Relaxed structures: Hf2TiSe4Te2

In Hf2TiSe4Te2, every Hf atom was replaced by Zr or Sn. Each began in the structure of Hf2TiSe4Te2, and the atoms and the lattice relaxed within its symmetry.

Hf2TiSe4Te2 (C2/m), relaxed in vdW-DF3-opt2 (Quantum ESPRESSO):
{"group": "C2/m", "cell": {"a": 14.525, "b": 3.716, "c": 8.964, "beta": 107.54}, "sites": [["Hf", "4i", 0.1593, 0.5, 0.3191], ["Se", "4i", 0.0279, 0.5, 0.8163], ["Se", "4i", 0.1853, 0, 0.1267], ["Te", "4i", 0.1321, 0, 0.5482], ["Ti", "2a", 0, 0, 0]]}

Hf2TiSe4Te2 (C2/m), relaxed in r2SCAN+D3(BJ)-ATM+SOC (our DFT code):
{"group": "C2/m", "cell": {"a": 14.783, "b": 3.754, "c": 9.027, "beta": 107.8}, "sites": [["Hf", "4i", 0.1594, 0.5, 0.3203], ["Se", "4i", 0.0246, 0.5, 0.8178], ["Se", "4i", 0.1815, 0, 0.1288], ["Te", "4i", 0.1352, 0, 0.5473], ["Ti", "2a", 0, 0, 0]]}

Hf2TiSe4Te2 (C2/m), relaxed in HSE06+D3(BJ) (our DFT code):
{"group": "C2/m", "cell": {"a": 14.122, "b": 3.698, "c": 8.722, "beta": 106.1}, "sites": [["Hf", "4i", 0.1606, 0.5, 0.3208], ["Se", "4i", 0.0295, 0.5, 0.8148], ["Se", "4i", 0.1862, 0, 0.1218], ["Te", "4i", 0.1297, 0, 0.5511], ["Ti", "2a", 0, 0, 0]]}

Hf2TiSe4Te2 (C2/m), relaxed in rev-vdW-DF2 (CP2K):
{"group": "C2/m", "cell": {"a": 14.693, "b": 3.738, "c": 9.018, "beta": 107.75}, "sites": [["Hf", "4i", 0.1589, 0.5, 0.3185], ["Se", "4i", 0.0269, 0.5, 0.8162], ["Se", "4i", 0.1843, 0, 0.1269], ["Te", "4i", 0.1333, 0, 0.5482], ["Ti", "2a", 0, 0, 0]]}

Zr2TiSe4Te2 (C2/m), relaxed in rVV10 (our DFT code):
{"group": "C2/m", "cell": {"a": 14.693, "b": 3.796, "c": 9.078, "beta": 106.71}, "sites": [["Se", "4i", 0.0284, 0.5, 0.8177], ["Se", "4i", 0.1842, 0, 0.1239], ["Te", "4i", 0.1317, 0, 0.55], ["Ti", "2a", 0, 0, 0], ["Zr", "4i", 0.1593, 0.5, 0.3191]]}

Zr2TiSe4Te2 (C2/m), relaxed in HSE06+D3(BJ) (our DFT code):
{"group": "C2/m", "cell": {"a": 14.074, "b": 3.693, "c": 8.73, "beta": 105.88}, "sites": [["Se", "4i", 0.0309, 0.5, 0.8157], ["Se", "4i", 0.1866, 0, 0.12], ["Te", "4i", 0.1285, 0, 0.5522], ["Ti", "2a", 0, 0, 0], ["Zr", "4i", 0.1606, 0.5, 0.3205]]}

Zr2TiSe4Te2 (C2/m), relaxed in rev-vdW-DF2 (CP2K):
{"group": "C2/m", "cell": {"a": 14.683, "b": 3.746, "c": 9.031, "beta": 107.5}, "sites": [["Se", "4i", 0.0285, 0.5, 0.8179], ["Se", "4i", 0.1843, 0, 0.1237], ["Te", "4i", 0.1315, 0, 0.5503], ["Ti", "2a", 0, 0, 0], ["Zr", "4i", 0.1592, 0.5, 0.3189]]}

Sn2TiSe4Te2 (C2/m), relaxed in vdW-DF3-opt2 (Quantum ESPRESSO) (doubtful: this method may have relaxed the cell to another structure than the given one):
{"group": "C2/m", "cell": {"a": 13.365, "b": 3.771, "c": 9.881, "beta": 102.07}, "sites": [["Se", "4i", 0.041, 0.5, 0.8365], ["Se", "4i", 0.1922, 0, 0.11], ["Sn", "4i", 0.1566, 0.5, 0.2943], ["Te", "4i", 0.1076, 0, 0.5341], ["Ti", "2a", 0, 0, 0]]}

Sn2TiSe4Te2 (C2/m), relaxed in r2SCAN+D3(BJ)-ATM+SOC (our DFT code):
{"group": "C2/m", "cell": {"a": 13.802, "b": 3.789, "c": 9.553, "beta": 104.13}, "sites": [["Se", "4i", 0.0358, 0.5, 0.8319], ["Se", "4i", 0.1875, 0, 0.1253], ["Sn", "4i", 0.1576, 0.5, 0.3125], ["Te", "4i", 0.1228, 0, 0.5357], ["Ti", "2a", 0, 0, 0]]}

Sn2TiSe4Te2 (C2/m), relaxed in HSE06+D3(BJ) (our DFT code):
{"group": "C2/m", "cell": {"a": 13.322, "b": 3.713, "c": 9.291, "beta": 102.7}, "sites": [["Se", "4i", 0.0391, 0.5, 0.8284], ["Se", "4i", 0.1907, 0, 0.1204], ["Sn", "4i", 0.1582, 0.5, 0.3131], ["Te", "4i", 0.1191, 0, 0.5408], ["Ti", "2a", 0, 0, 0]]}

Sn2TiSe4Te2 (C2/m), relaxed in rev-vdW-DF2 (CP2K) (doubtful: it relaxed to a cell whose proportions differ from the given one's by over 8%):
{"group": "C2/m", "cell": {"a": 13.454, "b": 3.812, "c": 10.156, "beta": 101.48}, "sites": [["Se", "4i", 0.0424, 0.5, 0.8406], ["Se", "4i", 0.1912, 0, 0.1053], ["Sn", "4i", 0.1547, 0.5, 0.2856], ["Te", "4i", 0.1046, 0, 0.5327], ["Ti", "2a", 0, 0, 0]]}
